Relaxed structures: ScSe

Biaxial strain was applied to ScSe in the (0001) plane. Positive strain is tensile. The atoms and the rest of the lattice relaxed, so that the only stress is the imposed one.

ScSe (P-3m1), relaxed in PBE+D3(BJ) (VASP):
{"group": "P-3m1", "cell": {"a": 3.759, "c": 21.293}, "sites": [["Sc", "2c", 0, 0, 0.1349], ["Sc", "2d", "1/3", "2/3", 0.2954], ["Sc", "2d", "1/3", "2/3", 0.5576], ["Se", "2c", 0, 0, 0.3682], ["Se", "2d", "1/3", "2/3", 0.0687], ["Se", "2d", "1/3", "2/3", 0.7823]]}

ScSe (P-3m1), -2% biaxial strain in the (0001) plane, relaxed in PBE+D3(BJ) (VASP):
{"group": "P-3m1", "cell": {"a": 3.683, "c": 21.61}, "sites": [["Sc", "2c", 0, 0, 0.1343], ["Sc", "2d", "1/3", "2/3", 0.2945], ["Sc", "2d", "1/3", "2/3", 0.5568], ["Se", "2c", 0, 0, 0.368], ["Se", "2d", "1/3", "2/3", 0.0672], ["Se", "2d", "1/3", "2/3", 0.7831]]}

ScSe (P-3m1), -1% biaxial strain in the (0001) plane, relaxed in PBE+D3(BJ) (VASP):
{"group": "P-3m1", "cell": {"a": 3.721, "c": 21.453}, "sites": [["Sc", "2c", 0, 0, 0.1346], ["Sc", "2d", "1/3", "2/3", 0.2949], ["Sc", "2d", "1/3", "2/3", 0.5572], ["Se", "2c", 0, 0, 0.3681], ["Se", "2d", "1/3", "2/3", 0.0679], ["Se", "2d", "1/3", "2/3", 0.7827]]}

ScSe (P-3m1), +1% biaxial strain in the (0001) plane, relaxed in PBE+D3(BJ) (VASP):
{"group": "P-3m1", "cell": {"a": 3.796, "c": 21.131}, "sites": [["Sc", "2c", 0, 0, 0.1351], ["Sc", "2d", "1/3", "2/3", 0.2958], ["Sc", "2d", "1/3", "2/3", 0.5581], ["Se", "2c", 0, 0, 0.3683], ["Se", "2d", "1/3", "2/3", 0.0694], ["Se", "2d", "1/3", "2/3", 0.7819]]}

ScSe (P-3m1), +2% biaxial strain in the (0001) plane, relaxed in PBE+D3(BJ) (VASP):
{"group": "P-3m1", "cell": {"a": 3.834, "c": 20.971}, "sites": [["Sc", "2c", 0, 0, 0.1354], ["Sc", "2d", "1/3", "2/3", 0.2962], ["Sc", "2d", "1/3", "2/3", 0.5586], ["Se", "2c", 0, 0, 0.3684], ["Se", "2d", "1/3", "2/3", 0.0702], ["Se", "2d", "1/3", "2/3", 0.7815]]}

ScSe (P-3m1), +2% biaxial strain in the (0001) plane, other dimensions held, relaxed in PBE+D3(BJ) (VASP):
{"group": "P-3m1", "cell": {"a": 3.834, "c": 21.293}, "sites": [["Sc", "2c", 0, 0, 0.1376], ["Sc", "2d", "1/3", "2/3", 0.2974], ["Sc", "2d", "1/3", "2/3", 0.5582], ["Se", "2c", 0, 0, 0.3691], ["Se", "2d", "1/3", "2/3", 0.0731], ["Se", "2d", "1/3", "2/3", 0.7797]]}
